Computed properties of SrPbBr (R-3m)

SrPbBr was modelled from BaPbI (R-3m) by replacing I by Br, then replacing Ba by Sr.

Quantum ESPRESSO relaxed the cell in PBEsol, with GBRV 1.5 ultrasoft PBEsol pseudopotentials, cutoffs of 40 Ry for the orbitals and 320 Ry for the density, and Gaussian smearing of 0.02 eV. A copy was also relaxed with the machine-learned potential SevenNet-l3i5 and r2SCAN (VASP).

Computing times, on virtual CPUs of a shared AMD EPYC server
Method | k-points | One run
PBEsol (Quantum ESPRESSO) | 6×6×6 | 2 min on 6 CPUs
r2SCAN (VASP) | 6×6×6 | not given
HSE06 (VASP) | 3×3×3 | not given
SevenNet-l3i5 | n/a | under 1 s on 1 CPU
One run is the wall time to compute the 6-atom cell from scratch, at fixed geometry with those k-points, plus any analysis of its bands, orbitals and charges, which differs between methods. Semilocal runs correct the energies, forces and stresses of HSE06 (VASP) for a coarse k-mesh, and a single run's time leaves them out.

The formation energy's elemental references include the Br2 molecule.

data_SrPbBr
_symmetry_space_group_name_H-M 'R-3m'
_symmetry_Int_Tables_number 166
_cell_length_a 4.8
_cell_length_b 4.8
_cell_length_c 30.08
_cell_angle_alpha 90
_cell_angle_beta 90
_cell_angle_gamma 120
loop_
_atom_site_label
_atom_site_fract_x
_atom_site_fract_y
_atom_site_fract_z
Br1 0 0 0.2043
Sr1 0 0 0.0868
Pb1 0 0 0.3553

Property | Method and value
Formation energy (eV/atom) | PBEsol gives −1.299, SevenNet-l3i5 gives −1.258, r2SCAN gives −1.489
Volume per atom (Å³) | PBEsol gives 33.34, SevenNet-l3i5 gives 35.36, r2SCAN gives 35.71
Bulk modulus (GPa) | SevenNet-l3i5 gives 27

It has no band gap in PBEsol. MS-B86bl in the program VASP has no result, as it relaxes the crystal to another structure.

At 0 K, SevenNet-l3i5 finds a vibration that is very soft or unstable.